Orthorhombic Li2Ga2SeTe3 from first principles

This crystal was modelled from In2Ga2SeTe3 (Fmm2; itself made from InGaTe2 by substitution) by replacing In by Li.

Structure relaxed by PBEsol in the program VASP. Relaxed separately: the machine-learned potential MACE-MPA-0.

Computing times, on virtual CPUs of a shared server
Method | k-points | One run
PBEsol (VASP) | 6×6×6 | 3.8 min on 1 CPU
MACE-MPA-0 | n/a | under 1 s on 1 CPU
One run is the wall time to compute the 8-atom cell from scratch, at fixed geometry with those k-points, plus any analysis of its bands, orbitals and charges, which differs between methods.

A machine-learned potential finds that this structure, once disturbed, distorts and gains at least 70 meV per atom. Spin-orbit coupling is left out of the properties listed below, though the crystal holds Te.

Property | PBEsol | MACE-MPA-0
Band gap (eV) | 0.15 | n/a
Formation energy (eV/atom) | −0.568 | −0.594
Volume per atom (Å³) | 24.37 | 26.62

At 0 K, MACE-MPA-0 finds it unstable, with imaginary vibration at the zone centre (down to 126i cm⁻¹).

The crystal is orthorhombic (Fmm2). Its primitive cell in JSON:
{"lattice_angstrom": [[0.0, 5.5574, 5.3592], [3.2729, 0.0, 5.3592], [3.2729, 5.5574, 0.0]], "species": ["Ga", "Ga", "Se", "Li", "Li", "Te", "Te", "Te"], "fractional": [[0.2511, 0.7631, 0.7489], [0.7631, 0.2511, 0.2369], [0.1794, 0.1794, 0.8206], [0.7464, 0.7464, 0.7536], [0.2464, 0.2464, 0.2536], [0.8123, 0.8123, 0.1877], [0.316, 0.6854, 0.3146], [0.6854, 0.316, 0.684]]}

Ga has 1 Se at 2.44 and 3 Te at 2.63 to 2.65 Å.